Relaxed structures: VPt3

In VPt3, one Pt atom in 24 was replaced by Al, Sn or Ir. All runs used one cell of 32 atoms, in which the atoms and the lattice relaxed.

Al substituting for Pt in VPt3 (Pm-3m), 1 in 24, spin-polarized, relaxed in r2SCAN:
{"group": "P4/mmm", "cell": {"a": 7.822, "c": 7.742}, "sites": [["Al", "1a", 0, 0, 0], ["Pt", "1b", 0, 0, 0.5], ["Pt", "1c", 0.5, 0.5, 0], ["Pt", "1d", 0.5, 0.5, 0.5], ["Pt", "2e", 0, 0.5, 0.5], ["Pt", "2f", 0, 0.5, 0], ["Pt", "8s", 0, 0.2474, 0.2407], ["Pt", "8t", 0.2489, 0.5, 0.2521], ["V", "4j", 0.2571, 0.2571, 0], ["V", "4k", 0.2481, 0.2481, 0.5]]}

Al substituting for Pt in VPt3 (Pm-3m), 1 in 24, spin-polarized, relaxed in PBEsol:
{"group": "P4/mmm", "cell": {"a": 7.762, "c": 7.69}, "sites": [["Al", "1a", 0, 0, 0], ["Pt", "1b", 0, 0, 0.5], ["Pt", "1c", 0.5, 0.5, 0], ["Pt", "1d", 0.5, 0.5, 0.5], ["Pt", "2e", 0, 0.5, 0.5], ["Pt", "2f", 0, 0.5, 0], ["Pt", "8s", 0, 0.2476, 0.2417], ["Pt", "8t", 0.2488, 0.5, 0.252], ["V", "4j", 0.2572, 0.2572, 0], ["V", "4k", 0.2486, 0.2486, 0.5]]}

Sn substituting for Pt in VPt3 (Pm-3m), 1 in 24, spin-polarized, relaxed in r2SCAN:
{"group": "P4/mmm", "cell": {"a": 7.854, "c": 7.787}, "sites": [["Pt", "1b", 0, 0, 0.5], ["Pt", "1c", 0.5, 0.5, 0], ["Pt", "1d", 0.5, 0.5, 0.5], ["Pt", "2e", 0, 0.5, 0.5], ["Pt", "2f", 0, 0.5, 0], ["Pt", "8s", 0, 0.2519, 0.2476], ["Pt", "8t", 0.2501, 0.5, 0.2519], ["Sn", "1a", 0, 0, 0], ["V", "4j", 0.2603, 0.2603, 0], ["V", "4k", 0.2488, 0.2488, 0.5]]}

Sn substituting for Pt in VPt3 (Pm-3m), 1 in 24, spin-polarized, relaxed in PBEsol:
{"group": "P4/mmm", "cell": {"a": 7.792, "c": 7.734}, "sites": [["Pt", "1b", 0, 0, 0.5], ["Pt", "1c", 0.5, 0.5, 0], ["Pt", "1d", 0.5, 0.5, 0.5], ["Pt", "2e", 0, 0.5, 0.5], ["Pt", "2f", 0, 0.5, 0], ["Pt", "8s", 0, 0.252, 0.2486], ["Pt", "8t", 0.25, 0.5, 0.2518], ["Sn", "1a", 0, 0, 0], ["V", "4j", 0.2604, 0.2604, 0], ["V", "4k", 0.249, 0.249, 0.5]]}

Ir substituting for Pt in VPt3 (Pm-3m), 1 in 24, spin-polarized, relaxed in r2SCAN (doubtful):
{"group": "P4/mmm", "cell": {"a": 7.778, "c": 7.809}, "sites": [["Ir", "1a", 0, 0, 0], ["Pt", "1b", 0, 0, 0.5], ["Pt", "1c", 0.5, 0.5, 0], ["Pt", "1d", 0.5, 0.5, 0.5], ["Pt", "2e", 0, 0.5, 0.5], ["Pt", "2f", 0, 0.5, 0], ["Pt", "8s", 0, 0.2491, 0.2484], ["Pt", "8t", 0.2501, 0.5, 0.2497], ["V", "4j", 0.2472, 0.2472, 0], ["V", "4k", 0.2501, 0.2501, 0.5]]}

Ir substituting for Pt in VPt3 (Pm-3m), 1 in 24, spin-polarized, relaxed in PBEsol:
{"group": "P4/mmm", "cell": {"a": 7.723, "c": 7.747}, "sites": [["Ir", "1a", 0, 0, 0], ["Pt", "1b", 0, 0, 0.5], ["Pt", "1c", 0.5, 0.5, 0], ["Pt", "1d", 0.5, 0.5, 0.5], ["Pt", "2e", 0, 0.5, 0.5], ["Pt", "2f", 0, 0.5, 0], ["Pt", "8s", 0, 0.249, 0.2486], ["Pt", "8t", 0.25, 0.5, 0.2499], ["V", "4j", 0.2473, 0.2473, 0], ["V", "4k", 0.2502, 0.2502, 0.5]]}
